Crystal record: Bi4PCl (P-3m1)

This crystal was modelled from Bi4PBr (P-3m1; itself made from Bi2Se by substitution) by replacing Br by Cl.

We optimised the atoms and lattice with plane-wave PBEsol in GPAW, keeping the symmetry. For comparison we relaxed it with the machine-learned potential PET-OMat-S.

Computing times, on virtual CPUs of a shared server
Method | k-points | One run
PBEsol (GPAW) | 9×9×1 | 3.3 min on 2 CPUs
PET-OMat-S | n/a | under 1 s on 1 CPU
One run is the wall time to compute the 12-atom cell from scratch, at fixed geometry with those k-points, plus any analysis of its bands, orbitals and charges, which differs between methods.

The density of states is a broadened average over interpolated bands, and can be 20% or more from the value at the Fermi level itself. The formation energy's elemental references include orthorhombic P.

data_Bi4PCl
_symmetry_space_group_name_H-M 'P-3m1'
_symmetry_Int_Tables_number 164
_cell_length_a 4.091
_cell_length_b 4.091
_cell_length_c 24.191
_cell_angle_alpha 90
_cell_angle_beta 90
_cell_angle_gamma 120
loop_
_atom_site_label
_atom_site_fract_x
_atom_site_fract_y
_atom_site_fract_z
P1 0 0 0.3706
Cl1 0.3333 0.6667 0.2257
Bi1 0.3333 0.6667 0.4592
Bi2 0.6667 0.3333 0.3123
Bi3 0.6667 0.3333 0.0552
Bi4 0 0 0.1336

Formation energy (eV/atom): PBEsol gives −0.148, PET-OMat-S gives −0.157
Volume per atom (Å³): PBEsol gives 29.22, PET-OMat-S gives 31.12
Bulk modulus (GPa): PET-OMat-S gives 39
Density of states within 0.4 eV of E_F (states/eV per atom): PBEsol gives 0.34

It has no band gap in PBEsol, and the states at the Fermi level are mainly Bi p.

At 0 K, PET-OMat-S finds no imaginary vibration in a supercell of 48 atoms.